Relaxed structures: La2RuAlO6

In La2RuAlO6, every Al atom was replaced by Sc, Ti, In or Bi. Each began in the structure of La2RuAlO6, and the atoms and the lattice relaxed within its symmetry.

La2RuAlO6 (Fm-3m), unstable to distortion according to a learned potential, relaxed in LDA (VASP):
{"group": "Fm-3m", "cell": {"a": 7.628}, "sites": [["Al", "4b", 0, 0, 0.5], ["La", "8c", 0.25, 0.25, 0.25], ["O", "24e", 0, 0, 0.2584], ["Ru", "4a", 0, 0, 0]]}

La2RuTiO6 (Fm-3m), held on the lattice of La2RuAlO6, relaxed in LDA (VASP):
{"group": "Fm-3m", "cell": {"a": 7.628}, "sites": [["La", "8c", 0.25, 0.25, 0.25], ["O", "24e", 0, 0, 0.2543], ["Ru", "4a", 0, 0, 0], ["Ti", "4b", 0, 0, 0.5]]}
